Relaxed structures: Ta3Ru

In Ta3Ru, one Ru atom in 8 was replaced by Mn, Fe or Pd. All runs used one cell of 32 atoms, in which the atoms and the lattice relaxed.

Mn substituting for Ru in Ta3Ru (Pm-3n), 1 in 8, relaxed in r2SCAN:
{"group": "Im-3", "cell": {"a": 10.251}, "sites": [["Mn", "2a", 0, 0, 0], ["Ru", "6b", 0, 0, 0.5], ["Ru", "8c", 0.25, 0.25, 0.25], ["Ta", "24g", 0, 0.1249, 0.2473], ["Ta", "24g", 0, 0.3752, 0.2499]]}

Mn substituting for Ru in Ta3Ru (Pm-3n), 1 in 8, relaxed in PBEsol:
{"group": "Im-3", "cell": {"a": 10.196}, "sites": [["Mn", "2a", 0, 0, 0], ["Ru", "6b", 0, 0, 0.5], ["Ru", "8c", 0.25, 0.25, 0.25], ["Ta", "24g", 0, 0.1248, 0.2474], ["Ta", "24g", 0, 0.3752, 0.25]]}

Mn substituting for Ru in Ta3Ru (Pm-3n), 1 in 8, relaxed in HSE06:
{"group": "Im-3", "cell": {"a": 10.232}, "sites": [["Mn", "2a", 0, 0, 0], ["Ru", "6b", 0, 0, 0.5], ["Ru", "8c", 0.25, 0.25, 0.25], ["Ta", "24g", 0, 0.1249, 0.247], ["Ta", "24g", 0, 0.3753, 0.2499]]}

Fe substituting for Ru in Ta3Ru (Pm-3n), 1 in 8, relaxed in r2SCAN:
{"group": "Im-3", "cell": {"a": 10.249}, "sites": [["Fe", "2a", 0, 0, 0], ["Ru", "6b", 0, 0, 0.5], ["Ru", "8c", 0.25, 0.25, 0.25], ["Ta", "24g", 0, 0.1247, 0.2477], ["Ta", "24g", 0, 0.375, 0.2499]]}

Fe substituting for Ru in Ta3Ru (Pm-3n), 1 in 8, relaxed in PBEsol:
{"group": "Im-3", "cell": {"a": 10.194}, "sites": [["Fe", "2a", 0, 0, 0], ["Ru", "6b", 0, 0, 0.5], ["Ru", "8c", 0.25, 0.25, 0.25], ["Ta", "24g", 0, 0.1247, 0.2477], ["Ta", "24g", 0, 0.375, 0.25]]}

Fe substituting for Ru in Ta3Ru (Pm-3n), 1 in 8, relaxed in HSE06:
{"group": "Im-3", "cell": {"a": 10.23}, "sites": [["Fe", "2a", 0, 0, 0], ["Ru", "6b", 0, 0, 0.5], ["Ru", "8c", 0.25, 0.25, 0.25], ["Ta", "24g", 0, 0.1248, 0.2475], ["Ta", "24g", 0, 0.375, 0.2498]]}

Pd substituting for Ru in Ta3Ru (Pm-3n), 1 in 8, relaxed in r2SCAN:
{"group": "Im-3", "cell": {"a": 10.278}, "sites": [["Pd", "2a", 0, 0, 0], ["Ru", "6b", 0, 0, 0.5], ["Ru", "8c", 0.25, 0.25, 0.25], ["Ta", "24g", 0, 0.1251, 0.2532], ["Ta", "24g", 0, 0.3746, 0.2498]]}

Pd substituting for Ru in Ta3Ru (Pm-3n), 1 in 8, relaxed in PBEsol:
{"group": "Im-3", "cell": {"a": 10.222}, "sites": [["Pd", "2a", 0, 0, 0], ["Ru", "6b", 0, 0, 0.5], ["Ru", "8c", 0.25, 0.25, 0.25], ["Ta", "24g", 0, 0.1252, 0.253], ["Ta", "24g", 0, 0.3747, 0.2497]]}

Pd substituting for Ru in Ta3Ru (Pm-3n), 1 in 8, relaxed in HSE06:
{"group": "Im-3", "cell": {"a": 10.262}, "sites": [["Pd", "2a", 0, 0, 0], ["Ru", "6b", 0, 0, 0.5], ["Ru", "8c", 0.25, 0.25, 0.25], ["Ta", "24g", 0, 0.1251, 0.2536], ["Ta", "24g", 0, 0.3745, 0.2498]]}
